Relaxed structures: La5Ag4Cu

Films of La5Ag4Cu with (101) faces were cut to different thicknesses. Each has the bulk's composition, and bare surfaces. Indices refer to the conventional cell of the ordered crystal (P4/mmm). On the cubic axes of the simpler crystal in which Cu and Ag aren't told apart, (101) is of the type {510}. The in-plane lattice was held at the bulk's, and all atoms relaxed.

The (101) surface of La5Ag4Cu (P4/mmm), 3.6 Å film, relaxed in r2SCAN:
10
Lattice="19.554 0 0 0 3.7519 0 0 0 15.9602" pbc="T T F"
La 15.004 0 6.809
Ag 1.72 1.876 7.117
Ag 4.532 1.876 7.122
La 7.126 0 7.502
La 18.843 0 7.98
Cu 9.066 1.876 7.98
La 11.005 0 8.458
Ag 13.599 1.876 8.838
Ag 16.411 1.876 8.843
La 3.128 0 9.151

The (101) surface of La5Ag4Cu (P4/mmm), 3.6 Å film, relaxed in PBEsol:
10
Lattice="19.3032 0 0 0 3.6814 0 0 0 15.9602" pbc="T T F"
Ag 1.653 1.841 6.896
Ag 4.438 1.841 6.948
La 14.874 0 7.003
La 6.937 0 7.683
La 18.601 0 7.98
Cu 8.95 1.841 7.98
La 10.962 0 8.277
La 3.025 0 8.958
Ag 13.461 1.841 9.012
Ag 16.246 1.841 9.064

The (101) surface of La5Ag4Cu (P4/mmm), 7.2 Å film, relaxed in r2SCAN:
20
Lattice="19.554 0 0 0 3.7519 0 0 0 19.574" pbc="T T F"
Ag 1.878 1.876 6.669
La 10.748 0 6.965
Ag 4.789 1.876 6.984
La 14.79 0 7.553
La 18.986 0 7.959
La 7.059 0 8.682
Cu 9.442 1.876 8.712
Ag 12.371 1.876 8.815
La 3.103 0 8.889
Ag 16.769 1.876 9.223
Ag 0.651 1.876 10.351
La 14.318 0 10.685
Ag 5.049 1.876 10.759
La 10.362 0 10.892
Cu 7.979 1.876 10.862
La 17.988 0 11.615
La 2.631 0 12.021
La 6.672 0 12.609
Ag 12.631 1.876 12.59
Ag 15.543 1.876 12.905

The (101) surface of La5Ag4Cu (P4/mmm), 7.2 Å film, relaxed in PBEsol:
20
Lattice="19.3032 0 0 0 3.6814 0 0 0 19.574" pbc="T T F"
Ag 1.841 1.841 6.601
La 10.866 0 7.133
Ag 4.706 1.841 7.107
La 14.654 0 7.674
La 18.703 0 7.858
La 7.015 0 8.596
La 2.909 0 8.848
Cu 9.417 1.841 8.792
Ag 12.233 1.841 9.134
Ag 16.685 1.841 9.343
Ag 0.512 1.841 10.231
Ag 4.964 1.841 10.44
La 14.288 0 10.726
Cu 7.78 1.841 10.783
La 10.181 0 10.978
La 17.797 0 11.716
La 2.543 0 11.9
La 6.331 0 12.441
Ag 12.49 1.841 12.467
Ag 15.356 1.841 12.973

The (101) surface of La5Ag4Cu (P4/mmm), 10.8 Å film, relaxed in r2SCAN:
30
Lattice="19.554 0 0 0 3.7519 0 0 0 23.1879" pbc="T T F"
Ag 1.815 1.876 6.484
La 10.727 0 6.845
Ag 4.971 1.876 7.2
La 14.827 0 7.59
La 18.862 0 7.686
Cu 9.426 1.876 8.617
La 2.946 0 8.726
Ag 12.474 1.876 8.668
La 7.107 0 9.021
Ag 16.816 1.876 9.265
Ag 0.598 1.876 9.996
Ag 4.696 1.876 10.515
La 10.547 0 10.593
La 14.39 0 10.782
La 18.132 0 11.594
Cu 8.355 1.876 11.594
La 2.319 0 12.406
La 6.162 0 12.594
Ag 12.013 1.876 12.673
Ag 16.111 1.876 13.192
Ag 19.447 1.876 13.922
La 9.603 0 14.167
La 13.763 0 14.461
Ag 4.235 1.876 14.52
Cu 7.284 1.876 14.57
La 17.401 0 15.502
La 1.882 0 15.598
Ag 11.738 1.876 15.987
La 5.982 0 16.343
Ag 14.894 1.876 16.704

The (101) surface of La5Ag4Cu (P4/mmm), 10.8 Å film, relaxed in PBEsol:
30
Lattice="19.3032 0 0 0 3.6814 0 0 0 23.1879" pbc="T T F"
Ag 1.268 1.841 6.395
La 10.534 0 7.02
Ag 5.121 1.841 7.354
La 14.523 0 7.708
La 18.375 0 7.791
La 2.784 0 8.418
Ag 12.261 1.841 8.837
Cu 9.338 1.841 8.854
La 7.044 0 9.146
Ag 16.4 1.841 9.459
Ag 0.631 1.841 9.939
Ag 4.487 1.841 10.28
La 10.496 0 10.785
La 14.124 0 10.999
La 17.899 0 11.594
Cu 8.247 1.841 11.594
La 2.371 0 12.189
La 5.998 0 12.403
Ag 12.008 1.841 12.908
Ag 15.864 1.841 13.249
Ag 0.094 1.841 13.729
La 9.45 0 14.042
Cu 7.157 1.841 14.334
Ag 4.234 1.841 14.351
La 13.711 0 14.77
La 17.423 0 15.397
La 1.972 0 15.479
Ag 11.373 1.841 15.834
La 5.961 0 16.168
Ag 15.227 1.841 16.792

The (101) surface of La5Ag4Cu (P4/mmm), 14.5 Å film, relaxed in r2SCAN:
40
Lattice="19.554 0 0 0 3.7519 0 0 0 26.8017" pbc="T T F"
Ag 1.829 1.876 6.46
Ag 4.78 1.876 6.818
La 10.79 0 6.925
La 14.756 0 7.67
La 18.913 0 7.735
La 6.99 0 8.63
Cu 9.354 1.876 8.582
La 3.062 0 8.67
Ag 12.372 1.876 8.894
Ag 16.819 1.876 9.195
Ag 0.555 1.876 10.063
Ag 5.016 1.876 10.54
La 10.314 0 10.681
La 14.336 0 10.89
Cu 7.923 1.876 10.883
La 17.986 0 11.613
La 2.478 0 12.022
Ag 12.188 1.876 12.61
La 6.375 0 12.712
Ag 15.673 1.876 13.28
Ag 0.324 1.876 13.522
La 9.623 0 14.089
Ag 3.81 1.876 14.192
La 13.52 0 14.78
La 17.566 0 15.189
La 1.661 0 15.912
Cu 8.075 1.876 15.918
La 5.684 0 16.121
Ag 10.982 1.876 16.262
Ag 15.443 1.876 16.739
Ag 18.733 1.876 17.607
Ag 3.626 1.876 17.908
La 12.936 0 18.131
La 9.008 0 18.171
Cu 6.644 1.876 18.22
La 1.242 0 19.132
La 16.639 0 19.067
La 5.208 0 19.877
Ag 11.218 1.876 19.983
Ag 14.169 1.876 20.341

The (101) surface of La5Ag4Cu (P4/mmm), 14.5 Å film, relaxed in PBEsol:
40
Lattice="19.3032 0 0 0 3.6814 0 0 0 26.8017" pbc="T T F"
Ag 1.937 1.841 6.585
Ag 4.809 1.841 7.073
La 10.917 0 7.167
La 14.664 0 7.825
La 18.788 0 7.821
La 7.055 0 8.684
La 3.034 0 8.819
Cu 9.4 1.841 8.758
Ag 12.309 1.841 9.221
Ag 16.754 1.841 9.31
Ag 0.546 1.841 10.183
Ag 5.091 1.841 10.48
La 10.238 0 10.895
La 14.349 0 10.941
Cu 7.876 1.841 10.963
La 17.759 0 11.737
La 2.563 0 11.975
Ag 12.22 1.841 12.543
La 6.281 0 12.736
Ag 0.429 1.841 13.429
Ag 15.364 1.841 13.373
La 9.512 0 14.066
Ag 3.573 1.841 14.259
La 13.23 0 14.827
La 17.337 0 15.064
Cu 7.917 1.841 15.838
La 1.443 0 15.86
La 5.555 0 15.907
Ag 10.702 1.841 16.322
Ag 15.247 1.841 16.619
Ag 18.342 1.841 17.491
Ag 3.484 1.841 17.58
La 12.758 0 17.983
Cu 6.393 1.841 18.044
La 8.738 0 18.117
La 1.129 0 18.977
La 16.308 0 18.98
La 4.876 0 19.635
Ag 10.983 1.841 19.729
Ag 13.856 1.841 20.217

The (101) surface of La5Ag4Cu (P4/mmm), 14.5 Å film, relaxed in r2SCAN+rVV10:
40
Lattice="19.4363 0 0 0 3.7255 0 0 0 26.8017" pbc="T T F"
Ag 1.859 1.863 6.518
Ag 4.775 1.863 6.897
La 10.755 0 6.986
La 14.694 0 7.718
La 18.823 0 7.76
La 3.054 0 8.741
La 6.978 0 8.682
Cu 9.331 1.863 8.652
Ag 12.309 1.863 8.975
Ag 16.766 1.863 9.252
Ag 0.532 1.863 10.098
Ag 5.029 1.863 10.569
La 10.278 0 10.753
La 14.302 0 10.889
Cu 7.9 1.863 10.954
La 17.88 0 11.675
La 2.493 0 11.989
Ag 12.192 1.863 12.597
La 6.339 0 12.768
Ag 15.522 1.863 13.293
Ag 0.38 1.863 13.508
La 9.563 0 14.033
Ag 3.71 1.863 14.205
La 13.409 0 14.812
La 17.457 0 15.127
Cu 8.001 1.863 15.848
La 1.6 0 15.913
La 5.623 0 16.049
Ag 10.872 1.863 16.233
Ag 15.369 1.863 16.703
Ag 18.572 1.863 17.549
Ag 3.593 1.863 17.827
La 8.924 0 18.12
La 12.848 0 18.061
Cu 6.57 1.863 18.149
La 16.515 0 19.041
La 1.208 0 19.083
La 5.146 0 19.815
Ag 11.126 1.863 19.904
Ag 14.042 1.863 20.283
